Computed properties of MgHg5S6 (Cm)

This crystal was built from MgZn5S6 (Cm; itself made from ZnS by substitution) by replacing Zn by Hg.

We optimised the atoms and lattice with plane-wave PBE, keeping the symmetry. We then ran the hybrid B3LYP+D3(BJ) on the result. For comparison we relaxed it with the machine-learned potential PET-OMat-S.

Computing times, on virtual CPUs of a shared Intel Xeon (Granite Rapids) server
Method | k-points | One run
PBE | 6×6×3 | 2.6 min on 2 CPUs
r2SCAN | 6×6×3 | 76 s on 2 CPUs
B3LYP+D3(BJ) | 4×4×2 | 3.2 min on 8 CPUs
PET-OMat-S | n/a | under 1 s on 1 CPU
One run is the wall time to compute the 12-atom cell from scratch, at fixed geometry with those k-points, plus any analysis of its bands, orbitals and charges, which differs between methods.

Spin-orbit coupling is left out of the properties listed below, though the crystal holds Hg. The formation energy's elemental references include the S8 molecule.

Band gap (eV): PBE gives 0.04, B3LYP+D3(BJ) gives 1.10
Formation energy (eV/atom): PBE gives −0.357, PET-OMat-S gives −0.335
Volume per atom (Å³): PBE gives 26.23, PET-OMat-S gives 26.31
Bulk modulus (GPa): PET-OMat-S gives 51

The PBE gap is so narrow that the bands may be crossed or inverted.

At 0 K, PET-OMat-S finds no imaginary vibration in a supercell of 24 atoms.

The crystal is monoclinic (Cm). Its primitive cell in fractional coordinates:
a, b, c = 4.212, 8.043, 9.987 Å; α, β, γ = 104.85°, 90°, 105.18°
Mg 0.3898 0.7797 0.2789
S 0.3218 0.6436 0.024
S 0.5973 0.1945 0.0712
S 0.6543 0.3085 0.6799
S 0.9307 0.8614 0.737
S 0.9778 0.9555 0.3425
S 0.2667 0.5333 0.3963
Hg 0.4437 0.8875 0.8904
Hg 0.7244 0.4487 0.9466
Hg 0.7795 0.5591 0.5505
Hg 0.0558 0.1116 0.608
Hg 0.1082 0.2165 0.2246

Mg has 4 S at 2.48 to 2.50 Å; Hg has 4 S at 2.58 to 2.61 Å.